Cs2CaMg2Te4 (C2/m)

Cs2CaMg2Te4 was derived from Cs2CaCd2Te4 (C2/m) by replacing Cd by Mg.

How was it computed?
r2SCAN: meta-GGA DFT (VASP), gave the structure
HSE06: hybrid DFT (VASP), at the r2SCAN geometry
PBEsol: plane-wave DFT (GPAW), relaxed for itself
PET-OMat-S: machine-learned potential, relaxed for itself

Computing times, on virtual CPUs of a shared Intel Xeon server
Method | k-points | One run
r2SCAN (VASP) | 6×3×6 | not given
r2SCAN (GPAW) | 6×3×6 | 38 min on 8 CPUs
PBEsol (GPAW) | 6×3×6 | 4.1 min on 8 CPUs
HSE06 (VASP) | 3×2×3 | not given
PET-OMat-S | n/a | under 1 s on 1 CPU
One run is the wall time to compute the 9-atom cell from scratch, at fixed geometry with those k-points, plus any analysis of its bands, orbitals and charges, which differs between methods.

Spin-orbit coupling is left out of the properties listed below, though the crystal holds Te.

What does the calculation predict?
Band gap (eV): r2SCAN gives 2.73, HSE06 gives 2.99, PBEsol gives 2.14
Formation energy (eV/atom): r2SCAN gives −1.399, PBEsol gives −1.162, PET-OMat-S gives −1.186
Volume per atom (Å³): r2SCAN gives 38.60, PBEsol gives 36.75, PET-OMat-S gives 39.23
Bulk modulus (GPa): PET-OMat-S gives 17

In r2SCAN the gap is nearly direct; the valence edge is mainly Te p.

What is known of its stability?
At 0 K, PET-OMat-S finds no imaginary vibration in a supercell of 18 atoms.

Where are the atoms?
The crystal is monoclinic (C2/m). Its primitive cell in extended XYZ format, in Å:
9
Lattice="0 4.6394 0 -2.7993 0 8.5639 8.7498 -2.3197 -0.0175" pbc="T T T"
Ca 0 0 0
Mg 5.676 0 0.183
Mg 0.274 2.32 8.363
Te 3.092 0 1.436
Te 2.858 2.32 7.11
Te 7.759 0 1.941
Te -1.808 2.32 6.605
Cs 0.671 0 4.639
Cs 5.279 2.32 3.908

Mg has 4 Te at 2.73 to 2.87 Å.